Relaxed structures: CuInSn2O6

A uniaxial stress strained CuInSn2O6 along [001]. Positive strain is tensile. Indices refer to the conventional cell of the ordered crystal (Pmm2). The atoms and the rest of the lattice relaxed, so that the only stress is the imposed one.

CuInSn2O6 (Pmm2), spin-polarized, relaxed in LDA (SIESTA):
{"group": "Pmm2", "cell": {"a": 3.427, "b": 7.966, "c": 5.033}, "sites": [["Cu", "1b", 0, 0.5, 0.6764], ["In", "1a", 0, 0, 0.8726], ["O", "1c", 0.5, 0, 0.5678], ["O", "1d", 0.5, 0.5, 0.4158], ["O", "2g", 0, 0.2585, 0.6201], ["O", "2h", 0.5, 0.1668, 0.0256], ["Sn", "2h", 0.5, 0.2408, 0.3978]]}

CuInSn2O6 (Pmm2), -2.4% uniaxial strain along [001], spin-polarized, relaxed in PBEsol (our DFT code):
{"group": "Pmm2", "cell": {"a": 3.446, "b": 7.939, "c": 4.981}, "sites": [["Cu", "1b", 0, 0.5, 0.6861], ["In", "1a", 0, 0, 0.8787], ["O", "1c", 0.5, 0, 0.5668], ["O", "1d", 0.5, 0.5, 0.3756], ["O", "2g", 0, 0.2619, 0.6203], ["O", "2h", 0.5, 0.1666, 0.0322], ["Sn", "2h", 0.5, 0.2444, 0.4037]]}

CuInSn2O6 (Pmm2), -1.2% uniaxial strain along [001], spin-polarized, relaxed in PBEsol (our DFT code):
{"group": "Pmm2", "cell": {"a": 3.437, "b": 7.927, "c": 5.043}, "sites": [["Cu", "1b", 0, 0.5, 0.6812], ["In", "1a", 0, 0, 0.8788], ["O", "1c", 0.5, 0, 0.5688], ["O", "1d", 0.5, 0.5, 0.3788], ["O", "2g", 0, 0.2613, 0.6189], ["O", "2h", 0.5, 0.1666, 0.0345], ["Sn", "2h", 0.5, 0.2434, 0.4026]]}

CuInSn2O6 (Pmm2), +1.2% uniaxial strain along [001], spin-polarized, relaxed in PBEsol (our DFT code):
{"group": "Pmm2", "cell": {"a": 3.421, "b": 7.906, "c": 5.165}, "sites": [["Cu", "1b", 0, 0.5, 0.6709], ["In", "1a", 0, 0, 0.8793], ["O", "1c", 0.5, 0, 0.5727], ["O", "1d", 0.5, 0.5, 0.3847], ["O", "2g", 0, 0.2605, 0.616], ["O", "2h", 0.5, 0.1665, 0.0392], ["Sn", "2h", 0.5, 0.2413, 0.4008]]}

CuInSn2O6 (Pmm2), +2.4% uniaxial strain along [001], spin-polarized, relaxed in PBEsol (our DFT code):
{"group": "Pmm2", "cell": {"a": 3.414, "b": 7.895, "c": 5.226}, "sites": [["Cu", "1b", 0, 0.5, 0.6663], ["In", "1a", 0, 0, 0.8798], ["O", "1c", 0.5, 0, 0.5745], ["O", "1d", 0.5, 0.5, 0.3866], ["O", "2g", 0, 0.2602, 0.6146], ["O", "2h", 0.5, 0.1664, 0.0415], ["Sn", "2h", 0.5, 0.2403, 0.4]]}

CuInSn2O6 (Pmm2), +2.4% uniaxial strain along [001], spin-polarized, relaxed in LDA (SIESTA):
{"group": "Pmm2", "cell": {"a": 3.403, "b": 7.928, "c": 5.155}, "sites": [["Cu", "1b", 0, 0.5, 0.6707], ["In", "1a", 0, 0, 0.8728], ["O", "1c", 0.5, 0, 0.5716], ["O", "1d", 0.5, 0.5, 0.4134], ["O", "2g", 0, 0.258, 0.6185], ["O", "2h", 0.5, 0.1667, 0.0309], ["Sn", "2h", 0.5, 0.2393, 0.3961]]}

CuInSn2O6 (Pmm2), +2.4% uniaxial strain along [001], other dimensions held, spin-polarized, relaxed in PBEsol (our DFT code):
{"group": "Pmm2", "cell": {"a": 3.428, "b": 7.915, "c": 5.226}, "sites": [["Cu", "1b", 0, 0.5, 0.662], ["In", "1a", 0, 0, 0.8801], ["O", "1c", 0.5, 0, 0.5759], ["O", "1d", 0.5, 0.5, 0.391], ["O", "2g", 0, 0.26, 0.6129], ["O", "2h", 0.5, 0.1664, 0.0418], ["Sn", "2h", 0.5, 0.2397, 0.4006]]}
